Relaxed structures: La2Si2O7

Films of La2Si2O7 with (110) faces were cut to different thicknesses. Each has the bulk's composition, and bare surfaces. Indices refer to the conventional cell of the ordered crystal (C2/m). The in-plane lattice was held at the bulk's, and all atoms relaxed.

La2Si2O7 (C2/m), relaxed in r2SCAN+D4:
{"group": "C2/m", "cell": {"a": 7.262, "b": 9.455, "c": 4.755, "beta": 100.68}, "sites": [["La", "4g", 0, 0.3019, 0], ["O", "2c", 0, 0, 0.5], ["O", "4i", 0.1354, 0.5, 0.2836], ["O", "8j", 0.2354, 0.1421, 0.2359], ["Si", "4i", 0.2123, 0, 0.4207]]}

The (110) surface of La2Si2O7 (C2/m), 5.7 Å film, relaxed in HSE06:
11
Lattice="4.7892 0.0005 0 -0.6857 5.9274 0 0 0 17.2956" pbc="T T F"
O 0.885 4.986 6.566
O 3.087 1.374 6.712
La 0.125 2.835 6.917
Si 2.249 0.201 7.493
O 1.113 1.153 8.282
O 2.395 5.295 8.648
O 4.364 3.51 9.013
Si 3.227 4.462 9.802
La 0.562 1.828 10.379
O 2.389 3.289 10.584
O 3.906 5.605 10.73

The (110) surface of La2Si2O7 (C2/m), 5.7 Å film, relaxed in PBEsol:
11
Lattice="4.7665 0 0 -0.6831 5.9116 0 0 0 17.2956" pbc="T T F"
O 0.866 4.973 6.554
O 3.038 1.417 6.728
La 0.156 2.82 6.91
Si 2.22 0.207 7.501
O 1.062 1.133 8.304
O 2.383 5.281 8.648
O -0.379 3.516 8.992
Si 3.229 4.443 9.795
La 0.527 1.83 10.386
O 2.412 3.233 10.567
O 3.901 5.589 10.741

The (110) surface of La2Si2O7 (C2/m), 5.7 Å film, relaxed in r2SCAN:
11
Lattice="4.771 0.0013 0 -0.6821 5.937 0 0 0 17.2956" pbc="T T F"
O 0.885 5.011 6.552
O 3.04 1.415 6.741
La 0.173 2.838 6.902
Si 2.227 0.208 7.508
O 1.069 1.122 8.308
O 2.387 5.304 8.648
O -0.384 3.549 8.988
Si 3.229 4.463 9.788
La 0.512 1.832 10.394
O 2.416 3.256 10.554
O 3.889 5.597 10.744

The (110) surface of La2Si2O7 (C2/m), 5.7 Å film, relaxed in r2SCAN+D4:
11
Lattice="4.7568 0.0043 0 -0.6763 5.9211 0 0 0 17.2956" pbc="T T F"
O 0.886 5.001 6.548
O 3.016 1.428 6.748
La 0.185 2.828 6.898
Si 2.215 0.211 7.512
O 1.053 1.112 8.315
O 2.383 5.292 8.648
O -0.367 3.547 8.981
Si 3.228 4.452 9.784
La 0.501 1.831 10.398
O 2.427 3.234 10.548
O 3.881 5.583 10.747

The (110) surface of La2Si2O7 (C2/m), 11.4 Å film, relaxed in HSE06:
22
Lattice="4.7892 0.0005 0 -0.6857 5.9274 0 0 0 22.9741" pbc="T T F"
O 3.275 1.435 6.647
O 1.278 4.953 6.865
La 0.216 2.929 7.016
Si 2.488 0.372 7.587
O 1.266 1.273 8.245
O 2.732 5.812 8.899
O 4.013 3.402 9.035
Si 3.126 4.504 9.851
La 0.372 1.622 10.432
O 1.844 3.762 10.505
O 4.004 5.243 11.023
O 2.158 1.068 11.951
O 4.318 2.549 12.469
La 1.001 4.688 12.542
Si 3.036 1.808 13.123
O 2.149 2.91 13.939
O 3.431 0.5 14.075
O 0.107 5.038 14.729
Si 4.361 0.012 15.387
La 1.158 3.382 15.958
O 0.096 1.358 16.109
O 2.887 4.877 16.327

The (110) surface of La2Si2O7 (C2/m), 11.4 Å film, relaxed in PBEsol:
22
Lattice="4.7665 0 0 -0.6831 5.9116 0 0 0 22.9741" pbc="T T F"
O 3.259 1.486 6.672
O 1.296 4.952 6.895
La 0.264 2.931 7.037
Si 2.494 0.399 7.62
O 1.256 1.277 8.295
O 2.759 5.832 8.931
O 4.009 3.391 9.034
Si 3.115 4.487 9.864
La 0.316 1.61 10.448
O 1.807 3.74 10.483
O 3.971 5.211 11.075
O 2.162 1.083 11.899
O 4.325 2.554 12.491
La 1.05 4.683 12.526
Si 3.018 1.807 13.11
O 2.124 2.903 13.94
O 3.373 0.462 14.043
O 0.111 5.017 14.68
Si 3.639 5.895 15.354
La 1.102 3.363 15.937
O 0.07 1.342 16.079
O 2.874 4.808 16.302

The (110) surface of La2Si2O7 (C2/m), 11.4 Å film, relaxed in r2SCAN:
22
Lattice="4.771 0.0013 0 -0.6821 5.937 0 0 0 22.9741" pbc="T T F"
O 3.252 1.484 6.674
O 1.311 4.982 6.881
La 0.285 2.936 7.019
Si 2.497 0.395 7.615
O 1.261 1.258 8.292
O 2.759 5.847 8.916
O 4.006 3.42 9.018
Si 3.117 4.509 9.844
La 0.297 1.618 10.451
O 1.813 3.765 10.453
O 3.961 5.219 11.063
O 2.179 1.104 11.911
O 4.327 2.558 12.521
La 1.072 4.703 12.523
Si 3.023 1.814 13.13
O 2.134 2.903 13.956
O 3.381 0.476 14.058
O 0.108 5.063 14.682
Si 3.644 5.928 15.359
La 1.084 3.385 15.955
O 0.058 1.339 16.093
O 2.888 4.839 16.3

The (110) surface of La2Si2O7 (C2/m), 11.4 Å film, relaxed in r2SCAN+D4:
22
Lattice="4.7568 0.0043 0 -0.6763 5.9211 0 0 0 22.9741" pbc="T T F"
O 3.232 1.497 6.684
O 1.319 4.971 6.889
La 0.299 2.928 7.025
Si 2.49 0.4 7.626
O 1.252 1.251 8.307
O 2.761 5.84 8.924
O 3.998 3.412 9.019
Si 3.11 4.497 9.847
O 1.802 3.753 10.443
La 0.282 1.614 10.457
O 3.945 5.201 11.074
O 2.181 1.109 11.9
O 4.324 2.557 12.531
La 1.087 4.692 12.517
Si 3.016 1.813 13.127
O 3.365 0.47 14.05
O 2.128 2.898 13.955
O 0.117 5.055 14.667
Si 3.636 5.911 15.348
La 1.07 3.378 15.949
O 0.05 1.335 16.085
O 2.894 4.813 16.29

The (110) surface of La2Si2O7 (C2/m), 17.0 Å film, relaxed in HSE06:
33
Lattice="4.7892 0.0005 0 -0.6857 5.9274 0 0 0 28.6525" pbc="T T F"
O 3.225 1.349 6.584
O 1.187 4.899 6.808
La 0.07 2.903 6.982
Si 2.411 0.312 7.527
O 1.205 1.258 8.163
O 2.62 5.753 8.857
O 4.001 3.391 9.061
Si 3.125 4.527 9.855
La 0.588 1.68 10.413
O 1.884 3.783 10.594
O 4.043 5.344 10.939
O 2.202 1.021 12.161
O 4.306 2.647 12.303
La 0.844 4.686 12.597
Si 3.105 1.96 13.146
O 2.173 3.085 13.859
O 3.767 1.016 14.326
O -0.113 4.875 14.794
Si 4.43 0.072 15.506
La 1.216 3.274 16.055
O 2.543 5.313 16.35
O 0.544 1.011 16.492
O 2.807 2.616 17.714
O 0.176 4.176 18.059
La 2.157 0.352 18.24
Si 3.724 3.432 18.797
O 2.848 4.568 19.592
O 4.229 2.207 19.795
O 1.54 0.774 20.49
Si 0.334 1.72 21.125
La 1.99 5.057 21.671
O 0.873 3.06 21.844
O 4.31 0.683 22.068

The (110) surface of La2Si2O7 (C2/m), 17.0 Å film, relaxed in PBEsol:
33
Lattice="4.7665 0 0 -0.6831 5.9116 0 0 0 28.6525" pbc="T T F"
O 3.284 1.466 6.643
O 1.291 4.963 6.877
La 0.177 2.986 7.032
Si 2.487 0.412 7.597
O 1.252 1.332 8.229
O 2.707 5.858 8.941
O 4.036 3.446 9.084
Si 3.148 4.563 9.906
La 0.54 1.703 10.447
O 1.878 3.804 10.595
O 4.043 5.354 11.039
O 2.22 1.079 12.124
O 4.331 2.709 12.344
La 0.933 4.726 12.616
Si 3.111 1.998 13.155
O 2.164 3.099 13.897
O 3.749 1.013 14.326
O -0.115 4.839 14.756
Si 4.388 0.028 15.497
La 1.116 3.211 16.036
O 2.484 5.228 16.309
O 0.512 0.947 16.528
O 2.773 2.584 17.613
O 0.171 4.134 18.058
La 2.192 0.323 18.205
Si 3.668 3.375 18.747
O 2.78 4.492 19.568
O 4.108 2.08 19.712
O 1.48 0.694 20.424
Si 0.245 1.614 21.056
La 1.872 4.952 21.621
O 0.759 2.975 21.775
O 4.215 0.56 22.01

The (110) surface of La2Si2O7 (C2/m), 17.0 Å film, relaxed in r2SCAN:
33
Lattice="4.771 0.0013 0 -0.6821 5.937 0 0 0 28.6525" pbc="T T F"
O 3.291 1.483 6.645
O 1.329 5.006 6.863
La 0.218 3.004 7.007
Si 2.507 0.423 7.592
O 1.27 1.322 8.223
O 2.725 5.89 8.927
O 4.045 3.488 9.06
Si 3.161 4.593 9.883
La 0.52 1.714 10.443
O 1.894 3.834 10.557
O 4.045 5.366 11.028
O 2.248 1.107 12.121
O 4.343 2.726 12.371
La 0.974 4.756 12.609
Si 3.125 2.011 13.165
O 2.177 3.097 13.907
O 3.753 1.018 14.326
O -0.124 4.876 14.745
Si 4.381 0.026 15.488
La 1.079 3.217 16.043
O 2.482 5.248 16.282
O 0.488 0.929 16.532
O 2.779 2.608 17.625
O 0.159 4.138 18.095
La 2.216 0.322 18.209
Si 3.664 3.381 18.77
O 2.78 4.486 19.593
O 4.099 2.084 19.725
O 1.466 0.714 20.429
Si 0.228 1.613 21.061
La 1.835 4.969 21.645
O 0.725 2.967 21.789
O 4.215 0.554 22.007

The (110) surface of La2Si2O7 (C2/m), 17.0 Å film, relaxed in r2SCAN+D4:
33
Lattice="4.7568 0.0043 0 -0.6763 5.9211 0 0 0 28.6525" pbc="T T F"
O 3.314 1.533 6.679
O 1.381 5.032 6.897
La 0.267 3.038 7.037
Si 2.54 0.467 7.627
O 1.296 1.353 8.257
O 3.438 0.003 8.965
O 4.059 3.516 9.079
Si 3.175 4.611 9.91
La 0.511 1.729 10.464
O 1.9 3.851 10.564
O 4.047 5.37 11.071
O 2.266 1.135 12.11
O 4.356 2.748 12.399
La 1.016 4.772 12.624
Si 3.132 2.027 13.171
O 2.179 3.098 13.922
O 3.743 1.018 14.326
O -0.127 4.855 14.73
Si 4.354 0.009 15.481
La 1.037 3.181 16.028
O 2.453 5.21 16.254
O 0.463 0.897 16.543
O 2.762 2.587 17.581
O 0.152 4.103 18.088
La 2.218 0.304 18.188
Si 3.635 3.347 18.743
O 2.75 4.442 19.573
O 4.047 2.033 19.687
O 1.433 0.679 20.395
Si 0.189 1.565 21.025
La 1.785 4.915 21.616
O 0.671 2.921 21.755
O 4.172 0.504 21.973
